Relaxed structures: MgZnGa

In MgZnGa, one Zn atom in 12 was replaced by Li, Ag or In. All runs used one cell of 36 atoms, in which the atoms and the lattice relaxed.

MgZnGa (P-6m2), relaxed in PBEsol:
{"group": "P-6m2", "cell": {"a": 4.392, "c": 3.07}, "sites": [["Ga", "1d", "1/3", "2/3", 0.5], ["Mg", "1a", 0, 0, 0], ["Zn", "1f", "2/3", "1/3", 0.5]]}

MgZnGa (P-6m2), relaxed in r2SCAN+D3(BJ):
{"group": "P-6m2", "cell": {"a": 4.283, "c": 3.203}, "sites": [["Ga", "1f", "2/3", "1/3", 0.5], ["Mg", "1a", 0, 0, 0], ["Zn", "1d", "1/3", "2/3", 0.5]]}

MgZnGa (P-6m2), relaxed in HISS:
{"group": "P-6m2", "cell": {"a": 4.339, "c": 3.267}, "sites": [["Ga", "1f", "2/3", "1/3", 0.5], ["Mg", "1a", 0, 0, 0], ["Zn", "1d", "1/3", "2/3", 0.5]]}

MgZnGa (P-6m2), relaxed in HSE06:
{"group": "P-6m2", "cell": {"a": 4.44, "c": 3.132}, "sites": [["Ga", "1f", "2/3", "1/3", 0.5], ["Mg", "1a", 0, 0, 0], ["Zn", "1d", "1/3", "2/3", 0.5]]}

Li substituting for Zn in MgZnGa (P-6m2), 1 in 12, relaxed in r2SCAN (doubtful: the cell's symmetry or starting geometry may have kept it from a lower structure):
{"group": "P-6m2", "cell": {"a": 8.63, "c": 9.725}, "sites": [["Ga", "1e", "2/3", "1/3", 0], ["Ga", "2i", "2/3", "1/3", 0.3137], ["Ga", "3j", 0.1663, 0.3326, 0], ["Ga", "6n", 0.1661, 0.3322, 0.3055], ["Li", "1a", 0, 0, 0], ["Mg", "1d", "1/3", "2/3", 0.5], ["Mg", "2h", "1/3", "2/3", 0.1635], ["Mg", "3k", 0.3317, 0.1658, 0.5], ["Mg", "6n", 0.3371, 0.1685, 0.165], ["Zn", "2g", 0, 0, 0.3563], ["Zn", "3j", 0.001, 0.5005, 0], ["Zn", "6n", 0.0009, 0.5005, 0.3577]]}

Li substituting for Zn in MgZnGa (P-6m2), 1 in 12, relaxed in PBEsol (doubtful: the cell's symmetry or starting geometry may have kept it from a lower structure):
{"group": "P-6m2", "cell": {"a": 8.781, "c": 9.242}, "sites": [["Ga", "1e", "2/3", "1/3", 0], ["Ga", "2i", "2/3", "1/3", 0.3231], ["Ga", "3j", 0.1668, 0.3336, 0], ["Ga", "6n", 0.166, 0.332, 0.3111], ["Li", "1a", 0, 0, 0], ["Mg", "1d", "1/3", "2/3", 0.5], ["Mg", "2h", "1/3", "2/3", 0.1638], ["Mg", "3k", 0.3309, 0.1655, 0.5], ["Mg", "6n", 0.3375, 0.1688, 0.1652], ["Zn", "2g", 0, 0, 0.3512], ["Zn", "3j", 0.0007, 0.5003, 0], ["Zn", "6n", 0.0008, 0.5004, 0.3497]]}

Li substituting for Zn in MgZnGa (P-6m2), 1 in 12, relaxed in r2SCAN+D3(BJ) (doubtful: the cell's symmetry or starting geometry may have kept it from a lower structure):
{"group": "P-6m2", "cell": {"a": 8.567, "c": 9.635}, "sites": [["Ga", "1e", "2/3", "1/3", 0], ["Ga", "2i", "2/3", "1/3", 0.3136], ["Ga", "3j", 0.166, 0.332, 0], ["Ga", "6n", 0.1661, 0.3323, 0.3055], ["Li", "1a", 0, 0, 0], ["Mg", "1d", "1/3", "2/3", 0.5], ["Mg", "2h", "1/3", "2/3", 0.1636], ["Mg", "3k", 0.3316, 0.1658, 0.5], ["Mg", "6n", 0.3366, 0.1683, 0.165], ["Zn", "2g", 0, 0, 0.3561], ["Zn", "3j", 0.001, 0.5005, 0], ["Zn", "6n", 0.0008, 0.5004, 0.3575]]}

Li substituting for Zn in MgZnGa (P-6m2), 1 in 12, relaxed in HISS (doubtful: the cell's symmetry or starting geometry may have kept it from a lower structure):
{"group": "P-6m2", "cell": {"a": 8.698, "c": 9.758}, "sites": [["Ga", "1e", "2/3", "1/3", 0], ["Ga", "2i", "2/3", "1/3", 0.3159], ["Ga", "3j", 0.1665, 0.333, 0], ["Ga", "6n", 0.1663, 0.3326, 0.309], ["Li", "1a", 0, 0, 0], ["Mg", "1d", "1/3", "2/3", 0.5], ["Mg", "2h", "1/3", "2/3", 0.1636], ["Mg", "3k", 0.331, 0.1655, 0.5], ["Mg", "6n", 0.3357, 0.1679, 0.165], ["Zn", "2g", 0, 0, 0.3512], ["Zn", "3j", 0.0004, 0.5002, 0], ["Zn", "6n", 0.0006, 0.5003, 0.3539]]}

Li substituting for Zn in MgZnGa (P-6m2), 1 in 12, relaxed in HSE06 (doubtful: the cell's symmetry or starting geometry may have kept it from a lower structure):
{"group": "P-6m2", "cell": {"a": 8.753, "c": 9.757}, "sites": [["Ga", "1e", "2/3", "1/3", 0], ["Ga", "2i", "2/3", "1/3", 0.3127], ["Ga", "3j", 0.166, 0.332, 0], ["Ga", "6n", 0.1664, 0.3328, 0.3075], ["Li", "1a", 0, 0, 0], ["Mg", "1d", "1/3", "2/3", 0.5], ["Mg", "2h", "1/3", "2/3", 0.1635], ["Mg", "3k", 0.332, 0.166, 0.5], ["Mg", "6n", 0.3351, 0.1675, 0.1647], ["Zn", "2g", 0, 0, 0.3534], ["Zn", "3j", 0.0009, 0.5004, 0], ["Zn", "6n", 0.0004, 0.5002, 0.3551]]}

Ag substituting for Zn in MgZnGa (P-6m2), 1 in 12, relaxed in r2SCAN (doubtful: the cell's symmetry or starting geometry may have kept it from a lower structure):
{"group": "P-6m2", "cell": {"a": 8.623, "c": 9.782}, "sites": [["Ag", "1a", 0, 0, 0], ["Ga", "1e", "2/3", "1/3", 0], ["Ga", "2i", "2/3", "1/3", 0.3549], ["Ga", "3j", 0.1703, 0.3406, 0], ["Ga", "6n", 0.1671, 0.3341, 0.3546], ["Mg", "1d", "1/3", "2/3", 0.5], ["Mg", "2h", "1/3", "2/3", 0.1682], ["Mg", "3k", 0.3336, 0.1668, 0.5], ["Mg", "6n", 0.3317, 0.1658, 0.1666], ["Zn", "2g", 0, 0, 0.3077], ["Zn", "3j", 0.5006, 0.0012, 0], ["Zn", "6n", 0.5002, 0.0003, 0.3042]]}

Ag substituting for Zn in MgZnGa (P-6m2), 1 in 12, relaxed in PBEsol (doubtful: the cell's symmetry or starting geometry may have kept it from a lower structure):
{"group": "P-6m2", "cell": {"a": 8.722, "c": 9.433}, "sites": [["Ag", "1a", 0, 0, 0], ["Ga", "1e", "2/3", "1/3", 0], ["Ga", "2i", "2/3", "1/3", 0.348], ["Ga", "3j", 0.1701, 0.3403, 0], ["Ga", "6n", 0.1672, 0.3345, 0.3492], ["Mg", "1d", "1/3", "2/3", 0.5], ["Mg", "2h", "1/3", "2/3", 0.1668], ["Mg", "3k", 0.3352, 0.1676, 0.5], ["Mg", "6n", 0.3307, 0.1653, 0.1657], ["Zn", "2g", 0, 0, 0.3135], ["Zn", "3j", 0.5009, 0.0017, 0], ["Zn", "6n", 0.5005, 0.001, 0.3054]]}

Ag substituting for Zn in MgZnGa (P-6m2), 1 in 12, relaxed in r2SCAN+D3(BJ) (doubtful: the cell's symmetry or starting geometry may have kept it from a lower structure):
{"group": "P-6m2", "cell": {"a": 8.564, "c": 9.676}, "sites": [["Ag", "1a", 0, 0, 0], ["Ga", "1e", "2/3", "1/3", 0], ["Ga", "2i", "2/3", "1/3", 0.3549], ["Ga", "3j", 0.1704, 0.3408, 0], ["Ga", "6n", 0.1671, 0.3342, 0.3543], ["Mg", "1d", "1/3", "2/3", 0.5], ["Mg", "2h", "1/3", "2/3", 0.1681], ["Mg", "3k", 0.3333, 0.1666, 0.5], ["Mg", "6n", 0.332, 0.166, 0.1666], ["Zn", "2g", 0, 0, 0.3071], ["Zn", "3j", 0.5006, 0.0012, 0], ["Zn", "6n", 0.5001, 0.0003, 0.3042]]}

Ag substituting for Zn in MgZnGa (P-6m2), 1 in 12, relaxed in HISS (doubtful: the cell's symmetry or starting geometry may have kept it from a lower structure):
{"group": "P-6m2", "cell": {"a": 8.689, "c": 9.824}, "sites": [["Ag", "1a", 0, 0, 0], ["Ga", "1e", "2/3", "1/3", 0], ["Ga", "2i", "2/3", "1/3", 0.353], ["Ga", "3j", 0.1703, 0.3406, 0], ["Ga", "6n", 0.1669, 0.3339, 0.3512], ["Mg", "1d", "1/3", "2/3", 0.5], ["Mg", "2h", "1/3", "2/3", 0.1681], ["Mg", "3k", 0.3326, 0.1663, 0.5], ["Mg", "6n", 0.3317, 0.1658, 0.1665], ["Zn", "2g", 0, 0, 0.3131], ["Zn", "3j", 0.5008, 0.0015, 0], ["Zn", "6n", 0.5001, 0.0001, 0.3111]]}

Ag substituting for Zn in MgZnGa (P-6m2), 1 in 12, relaxed in HSE06 (doubtful: the cell's symmetry or starting geometry may have kept it from a lower structure):
{"group": "P-6m2", "cell": {"a": 8.757, "c": 9.792}, "sites": [["Ag", "1a", 0, 0, 0], ["Ga", "1e", "2/3", "1/3", 0], ["Ga", "2i", "2/3", "1/3", 0.352], ["Ga", "3j", 0.1699, 0.3398, 0], ["Ga", "6n", 0.1673, 0.3347, 0.3529], ["Mg", "1d", "1/3", "2/3", 0.5], ["Mg", "2h", "1/3", "2/3", 0.1674], ["Mg", "3k", 0.3353, 0.1676, 0.5], ["Mg", "6n", 0.3303, 0.1651, 0.1663], ["Zn", "2g", 0, 0, 0.3141], ["Zn", "3j", 0.5006, 0.0012, 0], ["Zn", "6n", 0.5002, 0.0005, 0.307]]}

In substituting for Zn in MgZnGa (P-6m2), 1 in 12, relaxed in r2SCAN (doubtful: the cell's symmetry or starting geometry may have kept it from a lower structure):
{"group": "P-6m2", "cell": {"a": 8.705, "c": 9.702}, "sites": [["Ga", "1e", "2/3", "1/3", 0], ["Ga", "2i", "2/3", "1/3", 0.3337], ["Ga", "3j", 0.1748, 0.3496, 0], ["Ga", "6n", 0.1667, 0.3333, 0.3135], ["In", "1a", 0, 0, 0], ["Mg", "1d", "1/3", "2/3", 0.5], ["Mg", "2h", "1/3", "2/3", 0.1705], ["Mg", "3k", 0.3229, 0.1615, 0.5], ["Mg", "6n", 0.3487, 0.1743, 0.1715], ["Zn", "2g", 0, 0, 0.3439], ["Zn", "3j", 0.5018, 0.0036, 0], ["Zn", "6n", 0.0014, 0.5007, 0.3558]]}

In substituting for Zn in MgZnGa (P-6m2), 1 in 12, relaxed in PBEsol (doubtful: the cell's symmetry or starting geometry may have kept it from a lower structure):
{"group": "P-6m2", "cell": {"a": 8.807, "c": 9.364}, "sites": [["Ga", "1e", "2/3", "1/3", 0], ["Ga", "2i", "2/3", "1/3", 0.3382], ["Ga", "3j", 0.1747, 0.3493, 0], ["Ga", "6n", 0.1666, 0.3332, 0.3181], ["In", "1a", 0, 0, 0], ["Mg", "1d", "1/3", "2/3", 0.5], ["Mg", "2h", "1/3", "2/3", 0.1702], ["Mg", "3k", 0.3233, 0.1617, 0.5], ["Mg", "6n", 0.3479, 0.1739, 0.1706], ["Zn", "2g", 0, 0, 0.341], ["Zn", "3j", 0.5017, 0.0035, 0], ["Zn", "6n", 0.0012, 0.5006, 0.3513]]}

In substituting for Zn in MgZnGa (P-6m2), 1 in 12, relaxed in r2SCAN+D3(BJ) (doubtful: the cell's symmetry or starting geometry may have kept it from a lower structure):
{"group": "P-6m2", "cell": {"a": 8.643, "c": 9.61}, "sites": [["Ga", "1e", "2/3", "1/3", 0], ["Ga", "2i", "2/3", "1/3", 0.333], ["Ga", "3j", 0.1748, 0.3495, 0], ["Ga", "6n", 0.1666, 0.3332, 0.3132], ["In", "1a", 0, 0, 0], ["Mg", "1d", "1/3", "2/3", 0.5], ["Mg", "2h", "1/3", "2/3", 0.1705], ["Mg", "3k", 0.3236, 0.1618, 0.5], ["Mg", "6n", 0.3483, 0.1741, 0.1713], ["Zn", "2g", 0, 0, 0.3453], ["Zn", "3j", 0.5019, 0.0038, 0], ["Zn", "6n", 0.0015, 0.5007, 0.3559]]}

In substituting for Zn in MgZnGa (P-6m2), 1 in 12, relaxed in HISS (doubtful: the cell's symmetry or starting geometry may have kept it from a lower structure):
{"group": "P-6m2", "cell": {"a": 8.756, "c": 9.784}, "sites": [["Ga", "1e", "2/3", "1/3", 0], ["Ga", "2i", "2/3", "1/3", 0.3369], ["Ga", "3j", 0.174, 0.348, 0], ["Ga", "6n", 0.1667, 0.3334, 0.3195], ["In", "1a", 0, 0, 0], ["Mg", "1d", "1/3", "2/3", 0.5], ["Mg", "2h", "1/3", "2/3", 0.1708], ["Mg", "3k", 0.3226, 0.1613, 0.5], ["Mg", "6n", 0.3478, 0.1739, 0.1716], ["Zn", "2g", 0, 0, 0.3375], ["Zn", "3j", 0.5015, 0.0031, 0], ["Zn", "6n", 0.0007, 0.5004, 0.3511]]}

In substituting for Zn in MgZnGa (P-6m2), 1 in 12, relaxed in HSE06 (doubtful: the cell's symmetry or starting geometry may have kept it from a lower structure):
{"group": "P-6m2", "cell": {"a": 8.822, "c": 9.752}, "sites": [["Ga", "1e", "2/3", "1/3", 0], ["Ga", "2i", "2/3", "1/3", 0.3326], ["Ga", "3j", 0.1742, 0.3484, 0], ["Ga", "6n", 0.1665, 0.333, 0.3143], ["In", "1a", 0, 0, 0], ["Mg", "1d", "1/3", "2/3", 0.5], ["Mg", "2h", "1/3", "2/3", 0.1704], ["Mg", "3k", 0.3243, 0.1621, 0.5], ["Mg", "6n", 0.3475, 0.1737, 0.171], ["Zn", "2g", 0, 0, 0.3446], ["Zn", "3j", 0.5016, 0.0033, 0], ["Zn", "6n", 0.0013, 0.5007, 0.3544]]}
